Relaxed structures: Ba6In2O

One point defect at a time was put into Ba6In2O: O vacancy; Ba vacancy (site 2 of 3); N interstitial. The perfect cell has 36 atoms. Its lattice was held, and the atoms relaxed.

Ba6In2O (P21/c), relaxed in r2SCAN:
{"group": "P2_1/c", "cell": {"a": 8.043, "b": 8.034, "c": 13.856, "beta": 125.11}, "sites": [["Ba", "4e", 0.1544, 0.5028, 0.7359], ["Ba", "4e", 0.2448, 0.2318, 0.5385], ["Ba", "4e", 0.3089, 0.7088, 0.5437], ["In", "4e", 0.2611, 0.5344, 0.2495], ["O", "2a", 0, 0, 0]]}

Ba6In2O (P21/c), relaxed in PBEsol:
{"group": "P2_1/c", "cell": {"a": 7.903, "b": 7.855, "c": 13.572, "beta": 125.32}, "sites": [["Ba", "4e", 0.1578, 0.501, 0.7374], ["Ba", "4e", 0.2472, 0.233, 0.5375], ["Ba", "4e", 0.3066, 0.7122, 0.5426], ["In", "4e", 0.2595, 0.5323, 0.2493], ["O", "2a", 0, 0, 0]]}

A neutral O vacancy in Ba6In2O (P21/c), 36-atom cell, relaxed in r2SCAN:
{"group": "P-1", "cell": {"a": 11.368, "b": 11.368, "c": 13.856, "alpha": 65.99, "beta": 65.99, "gamma": 89.94}, "sites": [["Ba", "2i", 0.0054, 0.227, 0.5404], ["Ba", "2i", 0.0076, 0.7415, 0.9581], ["Ba", "2i", 0.0884, 0.5856, 0.2469], ["Ba", "2i", 0.1758, 0.1738, 0.2363], ["Ba", "2i", 0.2017, 0.9917, 0.0442], ["Ba", "2i", 0.2411, 0.9499, 0.5438], ["Ba", "2i", 0.2741, 0.5475, 0.4604], ["Ba", "2i", 0.299, 0.5111, 0.9536], ["Ba", "2i", 0.3248, 0.3281, 0.765], ["Ba", "2i", 0.4207, 0.927, 0.7361], ["Ba", "2i", 0.4884, 0.2562, 0.4597], ["Ba", "2i", 0.4938, 0.7597, 0.0381], ["In", "2i", 0.1357, 0.1042, 0.7484], ["In", "2i", 0.1456, 0.6122, 0.7498], ["In", "2i", 0.3532, 0.884, 0.2505], ["In", "2i", 0.3637, 0.3999, 0.2505], ["O", "1f", 0.5, 0, 0.5], ["O", "2i", 0.2503, 0.2498, 0.0007]]}

A neutral O vacancy in Ba6In2O (P21/c), 36-atom cell, relaxed in PBEsol:
{"group": "P-1", "cell": {"a": 11.143, "b": 11.143, "c": 13.572, "alpha": 65.79, "beta": 65.79, "gamma": 89.65}, "sites": [["Ba", "2i", 0.004, 0.2295, 0.5386], ["Ba", "2i", 0.0081, 0.7433, 0.9596], ["Ba", "2i", 0.0885, 0.5867, 0.248], ["Ba", "2i", 0.1734, 0.172, 0.2381], ["Ba", "2i", 0.2038, 0.991, 0.0435], ["Ba", "2i", 0.2402, 0.9532, 0.543], ["Ba", "2i", 0.2719, 0.5432, 0.463], ["Ba", "2i", 0.2957, 0.511, 0.9558], ["Ba", "2i", 0.3281, 0.3289, 0.7637], ["Ba", "2i", 0.42, 0.9247, 0.7375], ["Ba", "2i", 0.491, 0.257, 0.4605], ["Ba", "2i", 0.4933, 0.7583, 0.0371], ["In", "2i", 0.1355, 0.107, 0.7477], ["In", "2i", 0.1436, 0.6126, 0.7503], ["In", "2i", 0.3543, 0.8824, 0.2512], ["In", "2i", 0.3645, 0.398, 0.2504], ["O", "1f", 0.5, 0, 0.5], ["O", "2i", 0.2501, 0.2497, 0.001]]}

A neutral Ba vacancy (site 2 of 3) in Ba6In2O (P21/c), 36-atom cell, relaxed in r2SCAN:
35
Lattice="8.0428 8.0337 0.0135 -8.0428 8.0337 -0.0135 -7.9878 0 11.3216" pbc="T T T"
O -0.03 16.059 0.049
Ba -6.044 9.797 0.249
Ba 1.977 9.833 0.163
Ba -1.773 10.076 0.196
Ba -6.248 5.985 0.428
In 3.938 7.901 2.373
In 0.145 4.081 2.488
Ba -0.023 7.697 2.742
In -3.876 8.193 2.71
In -0.298 12.224 2.744
Ba -8.548 8.033 2.751
Ba -3.944 12.231 3.002
Ba -3.304 3.351 3.362
Ba 1.523 10.791 5.303
Ba -6.444 10.787 5.438
Ba -5.351 6.393 5.539
O -4.081 4.182 5.63
Ba -5.206 14.773 5.557
Ba -2.514 9.75 5.728
O -4.063 12.195 5.668
Ba -9.759 5.538 5.99
Ba -1.621 5.474 6.025
Ba -3.887 3.188 7.97
Ba -4.382 12.06 8.313
In -7.912 3.882 8.51
Ba -8.162 8.364 8.528
Ba 0.444 8.019 8.607
In -4.115 8.19 8.579
In -11.986 7.725 8.838
In -7.961 12.075 8.811
Ba -6.185 5.995 10.908
Ba -9.771 2.037 10.964
Ba -2.022 6.256 10.984
O -8.012 8.034 11.237
Ba -10.01 6.188 11.308

A neutral Ba vacancy (site 2 of 3) in Ba6In2O (P21/c), 36-atom cell, relaxed in PBEsol:
35
Lattice="7.9033 7.8548 0.0075 -7.9033 7.8548 -0.0075 -7.8572 0 11.0666" pbc="T T T"
O -7.919 7.833 0.063
Ba 1.926 9.65 0.14
Ba -1.777 9.831 0.134
Ba -5.956 9.603 0.27
Ba -6.095 5.866 0.46
In 3.862 7.692 2.282
In 0.15 4.021 2.437
In -3.771 8.001 2.628
In -0.309 11.914 2.643
Ba -0.034 7.591 2.671
Ba -8.414 7.861 2.718
Ba -3.882 11.915 2.923
Ba -3.251 3.257 3.281
Ba 1.478 10.558 5.204
Ba -5.294 6.294 5.363
Ba 2.767 6.583 5.425
Ba -6.357 10.555 5.362
O -4.044 4.109 5.498
O -3.988 11.912 5.543
Ba -2.476 9.528 5.617
Ba -9.585 5.429 5.838
Ba -1.615 5.388 5.887
Ba -3.866 3.182 7.82
Ba -4.266 11.8 8.148
In -7.805 3.809 8.347
Ba -8.016 8.144 8.308
Ba 0.469 7.822 8.421
In -4.057 7.963 8.385
In -11.765 7.571 8.645
In -7.791 11.813 8.627
Ba -6.061 5.87 10.684
Ba -1.971 6.077 10.743
Ba -1.738 9.803 10.708
O -7.873 7.847 10.967
Ba -9.821 6.007 11.061

A neutral N interstitial in Ba6In2O (P21/c), 36-atom cell, relaxed in r2SCAN:
{"group": "P-1", "cell": {"a": 11.368, "b": 11.368, "c": 13.856, "alpha": 65.99, "beta": 65.99, "gamma": 89.94}, "sites": [["Ba", "2i", 0.0079, 0.2748, 0.4543], ["Ba", "2i", 0.0181, 0.2758, 0.9716], ["Ba", "2i", 0.0499, 0.0926, 0.7745], ["Ba", "2i", 0.1597, 0.6422, 0.7652], ["Ba", "2i", 0.2181, 0.4791, 0.0429], ["Ba", "2i", 0.2391, 0.5018, 0.5265], ["Ba", "2i", 0.254, 0.9895, 0.4895], ["Ba", "2i", 0.2605, 0.0266, 0.9347], ["Ba", "2i", 0.3225, 0.8494, 0.2605], ["Ba", "2i", 0.4208, 0.4048, 0.2319], ["Ba", "2i", 0.4892, 0.2561, 0.021], ["Ba", "2i", 0.4976, 0.2314, 0.5366], ["In", "2i", 0.1224, 0.6207, 0.2525], ["In", "2i", 0.1357, 0.1285, 0.255], ["In", "2i", 0.3791, 0.3798, 0.7431], ["In", "2i", 0.3938, 0.877, 0.738], ["N", "1c", 0, 0.5, 0], ["O", "1a", 0, 0, 0], ["O", "1e", 0.5, 0.5, 0], ["O", "2i", 0.249, 0.7507, 0.4958]]}

A neutral N interstitial in Ba6In2O (P21/c), 36-atom cell, relaxed in PBEsol:
{"group": "P-1", "cell": {"a": 11.143, "b": 11.143, "c": 13.572, "alpha": 65.79, "beta": 65.79, "gamma": 89.65}, "sites": [["Ba", "2i", 0.0086, 0.2736, 0.4555], ["Ba", "2i", 0.018, 0.274, 0.9718], ["Ba", "2i", 0.0533, 0.0941, 0.7716], ["Ba", "2i", 0.1608, 0.6429, 0.7632], ["Ba", "2i", 0.2191, 0.4792, 0.0422], ["Ba", "2i", 0.2401, 0.5021, 0.5246], ["Ba", "2i", 0.2548, 0.9904, 0.4893], ["Ba", "2i", 0.2614, 0.0262, 0.9366], ["Ba", "2i", 0.3233, 0.8527, 0.2579], ["Ba", "2i", 0.4186, 0.4012, 0.2348], ["Ba", "2i", 0.4901, 0.257, 0.0185], ["Ba", "2i", 0.4948, 0.2312, 0.5389], ["In", "2i", 0.1229, 0.6209, 0.2529], ["In", "2i", 0.135, 0.1283, 0.2549], ["In", "2i", 0.3798, 0.3811, 0.744], ["In", "2i", 0.3925, 0.8761, 0.7398], ["N", "1c", 0, 0.5, 0], ["O", "1a", 0, 0, 0], ["O", "1e", 0.5, 0.5, 0], ["O", "2i", 0.25, 0.7515, 0.4945]]}
